Computed properties of HfVS4 (P-6m2)

This crystal was derived from MoVS4 (P-6m2; itself made from MoS2 by substitution) by replacing Mo by Hf.

Structure relaxed by PBE+D3(BJ) in the program VASP.

Computing times, on virtual CPUs of a shared server
Method | k-points | One run
PBE+D3(BJ) (VASP) | 15×15×4 | 5.3 min on 2 CPUs
One run is the wall time to compute the 6-atom cell from scratch, at fixed geometry with those k-points, plus any analysis of its bands, orbitals and charges, which differs between methods.

The density of states is a broadened average over interpolated bands, and can be 20% or more from the value at the Fermi level itself. The formation energy's elemental references include the S8 molecule. The spins were started parallel, and another order may lie lower.

Formation energy (eV/atom): PBE+D3(BJ) gives −1.157
Spin moment per atom (μB): PBE+D3(BJ) gives 0.13
Volume per atom (Å³): PBE+D3(BJ) gives 18.94
Density of states at E_F (states/eV per atom): PBE+D3(BJ) gives 0.30

It has no band gap in PBE+D3(BJ), and the states at the Fermi level are mainly V d and S p.

data_HfVS4
_symmetry_space_group_name_H-M 'P-6m2'
_symmetry_Int_Tables_number 187
_cell_length_a 3.341
_cell_length_b 3.341
_cell_length_c 11.755
_cell_angle_alpha 90
_cell_angle_beta 90
_cell_angle_gamma 120
loop_
_atom_site_label
_atom_site_fract_x
_atom_site_fract_y
_atom_site_fract_z
S1 0.6667 0.3333 0.3782
S2 0.3333 0.6667 0.1366
V1 0.3333 0.6667 0.5
Hf1 0.6667 0.3333 0